Relaxed structures: RuNiSi4

In RuNiSi4, every Si atom was replaced by Al or Ge. Each began in the structure of RuNiSi4, and the atoms and the lattice relaxed within its symmetry.

RuNiGe4 (R-3m), held on the lattice of RuNiSi4, relaxed in PBEsol (GPAW):
{"group": "R-3m", "cell": {"a": 3.866, "c": 19.422}, "sites": [["Ge", "6c", 0, 0, 0.1199], ["Ge", "6c", 0, 0, 0.3734], ["Ni", "3a", 0, 0, 0], ["Ru", "3b", 0, 0, 0.5]]}
